Computed properties of C9H4IN3S2 (P21/c)

C9H4IN3S2 was modelled from C9H4BrN3S2 (P21/c) by replacing Br by I.

Method
VASP relaxed the cell in HSE06+D3, with PBE PAW potentials (H, C, N, S, I_GW), a 520 eV cutoff, Gaussian smearing of 0.02 eV, 25% exact exchange screened at 0.2 1/Å, and energies, forces and stresses corrected to twice the k-points along each axis by r2SCAN's change. A copy was also relaxed with r2SCAN+D3(BJ) (our DFT code).

Computing times, on virtual CPUs of a shared AMD EPYC server
Method | k-points | One run
HSE06+D3 (VASP) | 4×1×2 | not given
r2SCAN+D3(BJ) (our DFT code) | 5×1×2 | 2.5 min on 4 CPUs
mTASK (VASP) | 5×1×2 | not given
r2SCAN+rVV10 (VASP) | 5×1×2 | not given
PBEsol0 (our DFT code) | 3×1×1 | 2.2 min on 4 CPUs
One run is the wall time to compute the 76-atom cell from scratch, at fixed geometry with those k-points, plus any analysis of its bands, orbitals and charges, which differs between methods. Semilocal runs correct the energies, forces and stresses of HSE06+D3 (VASP) for a coarse k-mesh, and a single run's time leaves them out.

Spin-orbit coupling is left out of the properties listed below, though the crystal holds I. The formation energy's elemental references include diamond-cubic C, the I2 molecule and the S8 molecule. HSE06+D3 (VASP): In tests on layered crystals, this functional mostly had a layer's own lattice within 1%, but put the layers 2 to 3% too far apart. The HSE06+D3 k-mesh is coarse, which can put its gap about 0.05 eV off.

Structure
The crystal is monoclinic, P21/c (No. 14), with a = 4.841 Å, b = 21.037 Å, c = 10.718 Å, β = 94.1°. Its sites are H 4e (0.220, 0.5325, 0.0493), 4e (0.590, 0.2300, 0.0852), 4e (0.162, 0.7028, 0.1957), 4e (0.196, 0.2918, 0.3782); C 4e (0.503, 0.0196, 0.2877), 4e (0.292, 0.5011, 0.1251), 4e (0.225, 0.4016, 0.2143), 4e (0.436, 0.4158, 0.3105), 4e (0.575, 0.4758, 0.3079), 4e (0.072, 0.3425, 0.2076), 4e (0.744, 0.2585, 0.1372), 4e (0.121, 0.7450, 0.2491), 4e (0.068, 0.2928, 0.2911); N 4e (0.162, 0.4442, 0.1265), 4e (0.528, 0.3799, 0.4078), 4e (0.232, 0.9828, 0.0976); S 4e (0.235, 0.9193, 0.0168), 4e (0.843, 0.3292, 0.0801); I 4e (0.318, 0.1080, 0.2894).

Stability
At 0 K, rVV10 in our DFT code finds no imaginary vibration at the zone centre. In r2SCAN+D3(BJ) it is unstable against its elements.

Properties
Property | HSE06+D3 | r2SCAN+D3(BJ)
Band gap (eV) | 2.33 | 1.56
Formation energy (eV/atom) | n/a | 0.091
Volume per atom (Å³) | 14.32 | 13.64

In HSE06+D3 the gap is indirect; the conduction edge is mainly N p, C p and S p. The hybrid PBEsol0 in our DFT code disagrees on the band gap, giving 3.01 eV. The machine-learned potential SevenNet-l3i5+D3(BJ) has no result, as it relaxes the crystal to another structure.